Relaxed structures: In3GaO6

One point defect at a time was put into In3GaO6: In vacancy (site 2 of 3); F interstitial. The perfect cell has 40 atoms. Its lattice was held, and the atoms relaxed.

A neutral In vacancy (site 2 of 3) in In3GaO6 (R3), 40-atom cell, spin-polarized, relaxed in PBEsol (VASP):
{"group": "R3", "cell": {"a": 10.785, "c": 14.23}, "sites": [["Ga", "3a", 0, 0, 0.6468], ["Ga", "9b", 0.1636, 0.8284, 0.9786], ["In", "3a", 0, 0, 0.1663], ["In", "3a", 0, 0, 0.8613], ["In", "9b", 0.1654, 0.8317, 0.4739], ["In", "9b", 0.1658, 0.3358, 0.6913], ["In", "9b", 0.1685, 0.8315, 0.1977], ["O", "9b", 0.0224, 0.3509, 0.5839], ["O", "9b", 0.0233, 0.8514, 0.5822], ["O", "9b", 0.0235, 0.6871, 0.0773], ["O", "9b", 0.0257, 0.184, 0.0827], ["O", "9b", 0.1437, 0.4481, 0.0779], ["O", "9b", 0.1441, 0.0033, 0.7445], ["O", "9b", 0.1539, 0.6731, 0.5843], ["O", "9b", 0.1717, 0.1582, 0.2482]]}

A neutral F interstitial in In3GaO6 (R3), 40-atom cell, spin-polarized, relaxed in PBEsol (VASP):
{"group": "R3", "cell": {"a": 10.785, "c": 14.23}, "sites": [["F", "3a", 0, 0, 0.0024], ["Ga", "3a", 0, 0, 0.6491], ["Ga", "9b", 0.1669, 0.833, 0.9849], ["In", "3a", 0, 0, 0.1495], ["In", "3a", 0, 0, 0.363], ["In", "3a", 0, 0, 0.8587], ["In", "9b", 0.0007, 0.5017, 0.1437], ["In", "9b", 0.1664, 0.8311, 0.6935], ["In", "9b", 0.1667, 0.3354, 0.2017], ["O", "9b", 0.0198, 0.8492, 0.587], ["O", "9b", 0.023, 0.1984, 0.0926], ["O", "9b", 0.0236, 0.3504, 0.5896], ["O", "9b", 0.0279, 0.6926, 0.0816], ["O", "9b", 0.139, 0.6683, 0.5798], ["O", "9b", 0.1459, 0.0048, 0.7467], ["O", "9b", 0.1597, 0.1476, 0.2568], ["O", "9b", 0.1636, 0.476, 0.0837]]}
